Relaxed structures: RhCo2Ni

The amount of Ru in RhCo2Ni was varied, by putting it in place of one Co atom (next to 6 Co, 2 Ni and 4 Rh) in cells of 32, 16 and 8 atoms. In each cell the atoms and the lattice relaxed.

Ru substituting for Co (next to 6 Co, 2 Ni and 4 Rh) in RhCo2Ni (Pmm2), 6.25% Ru, spin-polarized, relaxed in PBE:
{"group": "Imm2", "cell": {"a": 8.261, "b": 10.404, "c": 8.939}, "sites": [["Co", "2a", 0, 0, 0.4176], ["Co", "2b", 0, 0.5, 0.4173], ["Co", "2b", 0, 0.5, 0.9172], ["Co", "4d", 0, 0.2515, 0.9173], ["Co", "4d", 0, 0.2518, 0.4177], ["Co", "8e", 0.2475, 0.3735, 0.3349], ["Co", "8e", 0.2499, 0.375, 0.8371], ["Ni", "4c", 0.2485, 0.5, 0.5818], ["Ni", "4c", 0.25, 0.5, 0.08], ["Ni", "8e", 0.2499, 0.2496, 0.08], ["Rh", "4d", 0, 0.1258, 0.1695], ["Rh", "4d", 0, 0.1261, 0.6634], ["Rh", "4d", 0, 0.375, 0.6668], ["Rh", "4d", 0, 0.3753, 0.1648], ["Ru", "2a", 0, 0, 0.9172]]}

Ru substituting for Co (next to 6 Co, 2 Ni and 4 Rh) in RhCo2Ni (Pmm2), 12.5% Ru, spin-polarized, relaxed in PBE:
{"group": "Fmm2", "cell": {"a": 8.278, "b": 10.429, "c": 8.979}, "sites": [["Co", "4a", 0, 0, 0.5825], ["Co", "8c", 0, 0.2498, 0.5823], ["Co", "16e", 0.2477, 0.1266, 0.6644], ["Ni", "8b", 0.25, 0.25, 0.4203], ["Ni", "8d", 0.2487, 0, 0.4182], ["Rh", "8c", 0, 0.1257, 0.8317], ["Rh", "8c", 0, 0.1262, 0.3359], ["Ru", "4a", 0, 0, 0.0831]]}

Ru substituting for Co (next to 6 Co, 2 Ni and 4 Rh) in RhCo2Ni (Pmm2), 25% Ru, spin-polarized, relaxed in PBE:
8
Lattice="-2.6219 4.1423 0 -2.6219 -4.1423 0 2.6219 0 4.5305" pbc="T T T"
Rh -1.319 -2.071 0.756
Rh -1.303 2.071 0.756
Ni -2.622 0.013 1.531
Ni 0 -0.013 1.531
Co 0 -2.071 3.015
Ru 0 2.071 3.006
Co -1.311 0 3.764
Co 1.311 0 3.764
